Relaxed structures: Hf2ZrC3

In Hf2ZrC3, one C atom in 12 (next to 3 Hf and 3 Zr) was replaced by P or Cl. All runs used one cell of 24 atoms, in which the atoms and the lattice relaxed.

P substituting for C (next to 3 Hf and 3 Zr) in Hf2ZrC3 (P-3m1), 1 in 12, relaxed in r2SCAN (VASP):
{"group": "P3m1", "cell": {"a": 6.663, "c": 8.167}, "sites": [["C", "1b", "1/3", "2/3", 0.8257], ["C", "1c", "2/3", "1/3", 0.5039], ["C", "3d", 0.1673, 0.3346, 0.5017], ["C", "3d", 0.3346, 0.1673, 0.828], ["C", "3d", 0.5001, 0.0003, 0.1706], ["Hf", "1a", 0, 0, 0.6649], ["Hf", "1b", "1/3", "2/3", 0.3344], ["Hf", "3d", 0.0003, 0.5001, 0.6655], ["Hf", "3d", 0.3477, 0.1739, 0.3436], ["P", "1a", 0, 0, 0.1695], ["Zr", "1c", "2/3", "1/3", 0.0005], ["Zr", "3d", 0.1731, 0.3461, 0.9909]]}

P substituting for C (next to 3 Hf and 3 Zr) in Hf2ZrC3 (P-3m1), 1 in 12, relaxed in PBEsol (GPAW):
{"group": "P3m1", "cell": {"a": 6.625, "c": 8.118}, "sites": [["C", "1b", "1/3", "2/3", 0.8266], ["C", "1c", "2/3", "1/3", 0.5048], ["C", "3d", 0.1673, 0.3345, 0.5015], ["C", "3d", 0.3345, 0.1673, 0.8296], ["C", "3d", 0.5001, 0.0002, 0.169], ["Hf", "1a", 0, 0, 0.6655], ["Hf", "1b", "1/3", "2/3", 0.3341], ["Hf", "3d", 0.0002, 0.5001, 0.6659], ["Hf", "3d", 0.3475, 0.1737, 0.3433], ["P", "1a", 0, 0, 0.168], ["Zr", "1c", "2/3", "1/3", 0.0004], ["Zr", "3d", 0.1733, 0.3466, 0.9909]]}

Cl substituting for C (next to 3 Hf and 3 Zr) in Hf2ZrC3 (P-3m1), 1 in 12, relaxed in r2SCAN (VASP):
{"group": "P3m1", "cell": {"a": 6.653, "c": 8.163}, "sites": [["C", "1b", "1/3", "2/3", 0.8259], ["C", "1c", "2/3", "1/3", 0.5033], ["C", "3d", 0.1658, 0.3316, 0.4987], ["C", "3d", 0.3324, 0.1662, 0.8299], ["C", "3d", 0.5002, 0.0004, 0.1707], ["Cl", "1a", 0, 0, 0.1706], ["Hf", "1a", 0, 0, 0.6647], ["Hf", "1b", "1/3", "2/3", 0.3323], ["Hf", "3d", 0.0004, 0.5002, 0.6663], ["Hf", "3d", 0.3537, 0.1769, 0.3502], ["Zr", "1c", "2/3", "1/3", 0.0028], ["Zr", "3d", 0.1757, 0.3515, 0.9844]]}

Cl substituting for C (next to 3 Hf and 3 Zr) in Hf2ZrC3 (P-3m1), 1 in 12, relaxed in PBEsol (GPAW):
{"group": "P3m1", "cell": {"a": 6.614, "c": 8.111}, "sites": [["C", "1b", "1/3", "2/3", 0.8275], ["C", "1c", "2/3", "1/3", 0.5041], ["C", "3d", 0.1661, 0.3321, 0.499], ["C", "3d", 0.3326, 0.1663, 0.8313], ["C", "3d", 0.5001, 0.0003, 0.169], ["Cl", "1a", 0, 0, 0.1687], ["Hf", "1a", 0, 0, 0.6654], ["Hf", "1b", "1/3", "2/3", 0.3326], ["Hf", "3d", 0.0003, 0.5002, 0.6664], ["Hf", "3d", 0.3526, 0.1763, 0.3487], ["Zr", "1c", "2/3", "1/3", 0.0019], ["Zr", "3d", 0.1755, 0.3511, 0.9856]]}
